Tetragonal BaSrTiSnO6 from first principles

This crystal was modelled from Ba2TiSnO6 (P4mm; itself made from BaTiO3 by substitution) by making a 2 + 2 superlattice of Ba and Sr (001) planes.

Method
GPAW relaxed the cell in PBEsol, with GPAW's PBE PAW data sets, plane waves to 800 eV, Gaussian smearing of 0.02 eV. That geometry also served for the hybrid HSE06 (VASP) and local-orbital PBEsol+U (SIESTA; U = 2.5 eV on Ti 3d).

Computing times, on virtual CPUs of a shared server
Method | k-points | One run
PBEsol (GPAW) | 5×5×1 | 6 min on 2 CPUs
PBEsol+U (SIESTA) | 5×5×1 | not given
HSE06 (VASP) | 3×3×1 | not given
One run is the wall time to compute the 20-atom cell from scratch, at fixed geometry with those k-points, plus any analysis of its bands, orbitals and charges, which differs between methods.

A machine-learned potential finds that this structure, once disturbed, distorts and gains at least 8 meV per atom. The HSE06 k-mesh misses a band edge, which was reached by a step of 0.22 eV along the PBEsol bands.

Structure
{"space_group": "P4/mmm (No. 123)", "abc_angstrom": [4.023, 4.023, 16.022], "angles": [90, 90, 90], "sites": [["O", "4i", 0, 0.5, 0.244], ["O", "2g", 0, 0, 0.1192], ["O", "2g", 0, 0, 0.3778], ["O", "2f", 0, 0.5, 0], ["O", "2e", 0, 0.5, 0.5], ["Ti", "1a", 0, 0, 0], ["Ti", "1b", 0, 0, 0.5], ["Sn", "2g", 0, 0, 0.2468], ["Sr", "2h", 0.5, 0.5, 0.1178], ["Ba", "2h", 0.5, 0.5, 0.3761]]}

Properties
Band gap (eV): PBEsol gives 1.70, HSE06 gives 3.15, PBEsol+U gives 1.99
Formation energy (eV/atom): PBEsol gives −2.746
Volume per atom (Å³): PBEsol gives 12.96
Harmonic-mean electron mass (m_e): PBEsol gives 0.642, PBEsol+U gives 0.689

In PBEsol the gap is indirect; the valence edge is mainly O p; the conduction edge is mainly Ti d.

Stability
At 0 K, the machine-learned potential SevenNet-l3i5 finds it unstable, with imaginary vibration at the zone centre (down to 249i cm⁻¹).